Relaxed structures: Cu2CdSnS4

In Cu2CdSnS4, one Cd atom in 4 was replaced by Ge or Nb. All runs used one cell of 32 atoms, in which the atoms and the lattice relaxed.

Cu2CdSnS4 (I-42m), relaxed in mBEEF (VASP):
{"group": "I-42m", "cell": {"a": 5.6, "c": 10.994}, "sites": [["Cd", "2a", 0, 0, 0], ["Cu", "4d", 0, 0.5, 0.25], ["S", "8i", 0.2406, 0.2406, 0.6384], ["Sn", "2b", 0, 0, 0.5]]}

Ge substituting for Cd in Cu2CdSnS4 (I-42m), 1 in 4, relaxed in r2SCAN (VASP):
{"group": "I-4m2", "cell": {"a": 7.932, "c": 21.676}, "sites": [["Cd", "2b", 0, 0, 0.5], ["Cd", "2c", 0, 0.5, 0.25], ["Cd", "2d", 0, 0.5, 0.75], ["Cu", "16j", 0.2489, 0.2503, 0.8752], ["Ge", "2a", 0, 0, 0], ["S", "8i", 0, 0.2404, 0.3197], ["S", "8i", 0, 0.2415, 0.8199], ["S", "8i", 0, 0.2593, 0.5695], ["S", "8i", 0, 0.2633, 0.0718], ["Sn", "4e", 0, 0, 0.2498], ["Sn", "4f", 0, 0.5, 0.0006]]}

Ge substituting for Cd in Cu2CdSnS4 (I-42m), 1 in 4, relaxed in PBEsol (VASP):
{"group": "I-4m2", "cell": {"a": 7.861, "c": 21.588}, "sites": [["Cd", "2b", 0, 0, 0.5], ["Cd", "2c", 0, 0.5, 0.25], ["Cd", "2d", 0, 0.5, 0.75], ["Cu", "16j", 0.2493, 0.2507, 0.875], ["Ge", "2a", 0, 0, 0], ["S", "8i", 0, 0.2426, 0.3205], ["S", "8i", 0, 0.2436, 0.8207], ["S", "8i", 0, 0.2571, 0.5704], ["S", "8i", 0, 0.2615, 0.0727], ["Sn", "4e", 0, 0, 0.2498], ["Sn", "4f", 0, 0.5, 0.0005]]}

Ge substituting for Cd in Cu2CdSnS4 (I-42m), 1 in 4, relaxed in mBEEF (VASP):
{"group": "I-4m2", "cell": {"a": 7.954, "c": 21.92}, "sites": [["Cd", "2b", 0, 0, 0.5], ["Cd", "2c", 0, 0.5, 0.25], ["Cd", "2d", 0, 0.5, 0.75], ["Cu", "16j", 0.2469, 0.2524, 0.8749], ["Ge", "2a", 0, 0, 0], ["S", "8i", 0, 0.2399, 0.3192], ["S", "8i", 0, 0.2409, 0.8189], ["S", "8i", 0, 0.2603, 0.5685], ["S", "8i", 0, 0.263, 0.0714], ["Sn", "4e", 0, 0, 0.2503], ["Sn", "4f", 0, 0.5, 0.0012]]}

Nb substituting for Cd in Cu2CdSnS4 (I-42m), 1 in 4, relaxed in r2SCAN (VASP):
{"group": "I-4m2", "cell": {"a": 7.994, "c": 21.395}, "sites": [["Cd", "2b", 0, 0, 0.5], ["Cd", "2c", 0, 0.5, 0.25], ["Cd", "2d", 0, 0.5, 0.75], ["Cu", "16j", 0.242, 0.2504, 0.8751], ["Nb", "2a", 0, 0, 0], ["S", "8i", 0, 0.2222, 0.0693], ["S", "8i", 0, 0.2368, 0.8156], ["S", "8i", 0, 0.2498, 0.3243], ["S", "8i", 0, 0.2578, 0.5717], ["Sn", "4e", 0, 0, 0.2567], ["Sn", "4f", 0, 0.5, 0.0032]]}

Nb substituting for Cd in Cu2CdSnS4 (I-42m), 1 in 4, relaxed in PBEsol (VASP):
{"group": "I-4m2", "cell": {"a": 7.924, "c": 21.259}, "sites": [["Cd", "2b", 0, 0, 0.5], ["Cd", "2c", 0, 0.5, 0.25], ["Cd", "2d", 0, 0.5, 0.75], ["Cu", "16j", 0.2426, 0.2502, 0.8752], ["Nb", "2a", 0, 0, 0], ["S", "8i", 0, 0.2226, 0.0698], ["S", "8i", 0, 0.239, 0.8169], ["S", "8i", 0, 0.2531, 0.3255], ["S", "8i", 0, 0.2564, 0.572], ["Sn", "4e", 0, 0, 0.2569], ["Sn", "4f", 0, 0.5, 0.0035]]}

Nb substituting for Cd in Cu2CdSnS4 (I-42m), 1 in 4, relaxed in mBEEF (VASP):
{"group": "I-4m2", "cell": {"a": 8.03, "c": 21.576}, "sites": [["Cd", "2b", 0, 0, 0.5], ["Cd", "2c", 0, 0.5, 0.25], ["Cd", "2d", 0, 0.5, 0.75], ["Cu", "16j", 0.2419, 0.2476, 0.8763], ["Nb", "2a", 0, 0, 0], ["S", "8i", 0, 0.2217, 0.0678], ["S", "8i", 0, 0.2359, 0.8152], ["S", "8i", 0, 0.249, 0.3234], ["S", "8i", 0, 0.2563, 0.5719], ["Sn", "4e", 0, 0, 0.2566], ["Sn", "4f", 0, 0.5, 0.0014]]}
